Relaxed structures: BiNbO4

Films of BiNbO4 with (010) faces were cut to different thicknesses. Each has the bulk's composition, and bare surfaces. Indices refer to the conventional cell of the ordered crystal (C2/c). The in-plane lattice was held at the bulk's, and all atoms relaxed.

BiNbO4 (C2/c), relaxed in r2SCAN+D3(BJ)-ATM:
{"group": "C2/c", "cell": {"a": 7.153, "b": 11.219, "c": 5.096, "beta": 129.93}, "sites": [["Bi", "4e", 0, 0.1346, 0.75], ["Nb", "4e", 0, 0.4003, 0.25], ["O", "8f", 0.1528, 0.2921, 0.1612], ["O", "8f", 0.2313, 0.468, 0.701]]}

The (010) surface of BiNbO4 (C2/c), 5.6 Å film, relaxed in HSE06:
12
Lattice="5.5142 0.0175 0 -0.49 5.0624 0 0 0 17.9053" pbc="T T F"
O 3.924 0.504 6.564
O 1.345 2.045 6.564
Nb 2.635 1.274 7.509
Bi -0.367 3.797 7.668
O 3.46 2.642 8.589
O 1.319 4.969 8.589
O 0.703 2.633 9.316
O 4.076 4.978 9.316
Bi 2.39 3.805 10.238
Nb -0.122 1.266 10.396
O 1.167 0.495 11.341
O 4.103 2.053 11.341

The (010) surface of BiNbO4 (C2/c), 5.6 Å film, relaxed in PBEsol:
12
Lattice="5.511 0.0001 0 -0.5057 5.0544 0 0 0 17.9053" pbc="T T F"
O 3.917 0.459 6.582
O 1.341 2.068 6.582
Nb 2.629 1.264 7.542
Bi -0.379 3.791 7.623
O 3.496 2.61 8.61
O 1.256 4.972 8.61
O 0.741 2.61 9.295
O 4.012 4.972 9.295
Bi 2.376 3.791 10.282
Nb -0.126 1.264 10.363
O 1.161 0.459 11.323
O 4.097 2.068 11.323

The (010) surface of BiNbO4 (C2/c), 5.6 Å film, relaxed in r2SCAN:
12
Lattice="5.5131 0.027 0 -0.4812 5.0878 0 0 0 17.9053" pbc="T T F"
O 3.92 0.492 6.577
O 1.353 2.079 6.577
Nb 2.636 1.285 7.54
Bi -0.361 3.816 7.638
O 3.501 2.652 8.604
O 1.291 5.006 8.604
O 0.744 2.639 9.302
O 4.047 5.02 9.302
Bi 2.396 3.829 10.267
Nb -0.12 1.272 10.366
O 1.163 0.478 11.329
O 4.109 2.092 11.329

The (010) surface of BiNbO4 (C2/c), 5.6 Å film, relaxed in r2SCAN+D3(BJ)-ATM:
12
Lattice="5.5095 0.0199 0 -0.4874 5.0725 0 0 0 17.9053" pbc="T T F"
O 3.917 0.487 6.575
O 1.349 2.069 6.575
Nb 2.633 1.278 7.539
Bi -0.366 3.804 7.637
O 3.496 2.639 8.608
O 1.282 4.99 8.608
O 0.741 2.629 9.297
O 4.037 5 9.297
Bi 2.389 3.814 10.269
Nb -0.122 1.268 10.367
O 1.162 0.477 11.33
O 4.103 2.079 11.33

The (010) surface of BiNbO4 (C2/c), 11.2 Å film, relaxed in HSE06:
24
Lattice="5.5142 0.0175 0 -0.49 5.0624 0 0 0 23.5055" pbc="T T F"
O 3.934 0.494 6.561
O 1.336 2.054 6.561
Nb 2.635 1.274 7.493
Bi -0.367 3.797 7.654
O 3.442 2.691 8.518
O 1.337 4.92 8.518
O 4.645 0.089 9.384
O 0.625 2.459 9.384
Bi 2.39 3.805 10.222
Nb -0.122 1.266 10.637
O 1.226 0.168 11.396
O 4.043 2.381 11.396
O 0.981 2.699 12.109
O 3.798 4.912 12.109
Nb -0.367 3.797 12.868
Bi 2.635 1.274 13.283
O 4.4 2.621 14.122
O 0.38 4.99 14.122
O 3.687 0.16 14.987
O 1.582 2.389 14.987
Bi -0.122 1.266 15.851
Nb 2.39 3.805 16.012
O 3.689 3.026 16.945
O 1.091 4.585 16.945

The (010) surface of BiNbO4 (C2/c), 11.2 Å film, relaxed in PBEsol:
24
Lattice="5.511 0.0001 0 -0.5057 5.0544 0 0 0 23.5055" pbc="T T F"
O 3.937 0.468 6.576
O 1.321 2.06 6.576
Nb 2.629 1.264 7.521
Bi -0.379 3.791 7.627
O 3.45 2.672 8.539
O 1.303 4.909 8.539
O 4.623 0.086 9.378
O 0.635 2.441 9.378
Bi 2.376 3.791 10.252
Nb -0.126 1.264 10.644
O 1.234 0.141 11.403
O 4.024 2.387 11.403
O 0.981 2.668 12.102
O 3.772 4.914 12.102
Nb -0.379 3.791 12.861
Bi 2.629 1.264 13.254
O 4.37 2.613 14.127
O 0.383 4.969 14.127
O 3.703 0.145 14.967
O 1.555 2.382 14.967
Bi -0.126 1.264 15.879
Nb 2.376 3.791 15.984
O 3.684 2.995 16.929
O 1.068 4.587 16.929

The (010) surface of BiNbO4 (C2/c), 11.2 Å film, relaxed in r2SCAN:
24
Lattice="5.5131 0.027 0 -0.4812 5.0878 0 0 0 23.5055" pbc="T T F"
O 3.935 0.491 6.568
O 1.338 2.08 6.568
Nb 2.636 1.285 7.518
Bi -0.361 3.816 7.613
O 3.47 2.712 8.521
O 1.321 4.947 8.521
O 4.617 0.107 9.365
O 0.655 2.464 9.365
Bi 2.396 3.829 10.241
Nb -0.12 1.272 10.61
O 1.236 0.181 11.392
O 4.037 2.39 11.392
O 0.995 2.725 12.114
O 3.796 4.934 12.114
Nb -0.361 3.816 12.896
Bi 2.636 1.285 13.265
O 4.377 2.651 14.14
O 0.415 5.008 14.14
O 3.711 0.168 14.984
O 1.561 2.403 14.984
Bi -0.12 1.272 15.893
Nb 2.396 3.829 15.987
O 3.694 3.035 16.938
O 1.097 4.624 16.938

The (010) surface of BiNbO4 (C2/c), 11.2 Å film, relaxed in r2SCAN+D3(BJ)-ATM:
24
Lattice="5.5095 0.0199 0 -0.4874 5.0725 0 0 0 23.5055" pbc="T T F"
O 3.931 0.487 6.574
O 1.335 2.069 6.574
Nb 2.633 1.278 7.527
Bi -0.366 3.804 7.622
O 3.465 2.699 8.535
O 1.313 4.93 8.535
O 4.614 0.101 9.369
O 0.652 2.455 9.369
Bi 2.389 3.814 10.247
Nb -0.122 1.268 10.619
O 1.233 0.168 11.394
O 4.032 2.388 11.394
O 0.99 2.704 12.111
O 3.789 4.924 12.111
Nb -0.366 3.804 12.887
Bi 2.633 1.278 13.258
O 4.37 2.637 14.137
O 0.408 4.991 14.137
O 3.709 0.163 14.971
O 1.557 2.393 14.971
Bi -0.122 1.268 15.883
Nb 2.389 3.814 15.979
O 3.687 3.023 16.931
O 1.091 4.606 16.931

The (010) surface of BiNbO4 (C2/c), 16.8 Å film, relaxed in HSE06:
36
Lattice="5.5142 0.0175 0 -0.49 5.0624 0 0 0 29.1057" pbc="T T F"
O 3.935 0.493 6.554
O 1.334 2.055 6.554
Nb 2.635 1.274 7.485
Bi -0.367 3.797 7.645
O 3.442 2.69 8.509
O 1.337 4.921 8.509
O 4.65 0.088 9.381
O 0.619 2.461 9.381
Bi 2.39 3.805 10.219
Nb -0.122 1.266 10.632
O 1.234 0.168 11.387
O 4.035 2.381 11.387
O 0.998 2.687 12.104
O 3.781 4.924 12.104
Nb -0.367 3.797 12.852
Bi 2.635 1.274 13.279
O 4.429 2.589 14.07
O 0.35 5.022 14.07
O 1.672 2.581 15.036
O 3.107 5.03 15.036
Bi -0.122 1.266 15.827
Nb 2.39 3.805 16.254
O 3.755 2.696 17.001
O 1.024 4.915 17.001
O 3.991 0.177 17.719
O 1.278 2.372 17.719
Nb 2.635 1.274 18.473
Bi -0.367 3.797 18.887
O 1.893 0.079 19.725
O 3.376 2.47 19.725
O 0.685 2.681 20.597
O 4.094 4.93 20.597
Bi 2.39 3.805 21.46
Nb -0.122 1.266 21.621
O 1.178 0.485 22.552
O 4.092 2.064 22.552

The (010) surface of BiNbO4 (C2/c), 16.8 Å film, relaxed in PBEsol:
36
Lattice="5.511 0.0001 0 -0.5057 5.0544 0 0 0 29.1057" pbc="T T F"
O 3.938 0.465 6.577
O 1.32 2.062 6.577
Nb 2.629 1.264 7.52
Bi -0.379 3.791 7.626
O 3.451 2.67 8.539
O 1.301 4.912 8.539
O 4.627 0.084 9.382
O 0.631 2.443 9.382
Bi 2.376 3.791 10.257
Nb -0.126 1.264 10.645
O 1.233 0.134 11.404
O 4.026 2.393 11.404
O 1.001 2.66 12.1
O 3.751 4.922 12.1
Nb -0.379 3.791 12.838
Bi 2.629 1.264 13.283
O 4.42 2.571 14.083
O 0.333 5.011 14.083
O 1.664 2.57 15.023
O 3.089 5.011 15.023
Bi -0.126 1.264 15.823
Nb 2.376 3.791 16.268
O 3.757 2.66 17.005
O 0.996 4.922 17.005
O 3.988 0.134 17.701
O 1.27 2.393 17.701
Nb 2.629 1.264 18.461
Bi -0.379 3.791 18.848
O 1.872 0.084 19.724
O 3.387 2.443 19.724
O 0.696 2.67 20.567
O 4.057 4.912 20.567
Bi 2.376 3.791 21.48
Nb -0.126 1.264 21.585
O 1.182 0.465 22.529
O 4.076 2.062 22.529

The (010) surface of BiNbO4 (C2/c), 16.8 Å film, relaxed in r2SCAN:
36
Lattice="5.5131 0.027 0 -0.4812 5.0878 0 0 0 29.1057" pbc="T T F"
O 3.936 0.488 6.553
O 1.337 2.083 6.553
Nb 2.636 1.285 7.502
Bi -0.361 3.816 7.596
O 3.472 2.71 8.505
O 1.32 4.949 8.505
O 4.622 0.105 9.354
O 0.651 2.466 9.354
Bi 2.396 3.829 10.232
Nb -0.12 1.272 10.596
O 1.239 0.177 11.377
O 4.034 2.394 11.377
O 1.017 2.716 12.099
O 3.774 4.943 12.099
Nb -0.361 3.816 12.864
Bi 2.636 1.285 13.262
O 4.425 2.608 14.078
O 0.366 5.051 14.078
O 1.668 2.594 15.028
O 3.123 5.065 15.028
Bi -0.12 1.272 15.843
Nb 2.396 3.829 16.242
O 3.774 2.729 17.006
O 1.017 4.929 17.006
O 3.995 0.191 17.729
O 1.277 2.38 17.729
Nb 2.636 1.285 18.51
Bi -0.361 3.816 18.874
O 1.865 0.092 19.751
O 3.407 2.479 19.751
O 0.715 2.696 20.601
O 4.076 4.963 20.601
Bi 2.396 3.829 21.51
Nb -0.12 1.272 21.604
O 1.179 0.474 22.553
O 4.093 2.097 22.553

The (010) surface of BiNbO4 (C2/c), 16.8 Å film, relaxed in r2SCAN+D3(BJ)-ATM:
36
Lattice="5.5095 0.0199 0 -0.4874 5.0725 0 0 0 29.1057" pbc="T T F"
O 3.932 0.484 6.572
O 1.334 2.072 6.572
Nb 2.633 1.278 7.522
Bi -0.366 3.804 7.618
O 3.466 2.697 8.53
O 1.312 4.931 8.53
O 4.618 0.1 9.368
O 0.648 2.456 9.368
Bi 2.389 3.814 10.248
Nb -0.122 1.268 10.616
O 1.236 0.164 11.39
O 4.03 2.392 11.39
O 1.011 2.695 12.107
O 3.768 4.933 12.107
Nb -0.366 3.804 12.864
Bi 2.633 1.278 13.271
O 4.418 2.595 14.086
O 0.361 5.034 14.086
O 1.663 2.585 15.02
O 3.115 5.044 15.02
Bi -0.122 1.268 15.835
Nb 2.389 3.814 16.241
O 3.765 2.705 16.999
O 1.013 4.924 16.999
O 3.99 0.174 17.715
O 1.275 2.382 17.715
Nb 2.633 1.278 18.49
Bi -0.366 3.804 18.857
O 1.863 0.09 19.737
O 3.403 2.466 19.737
O 0.711 2.687 20.575
O 4.067 4.941 20.575
Bi 2.389 3.814 21.488
Nb -0.122 1.268 21.583
O 1.177 0.475 22.534
O 4.088 2.082 22.534
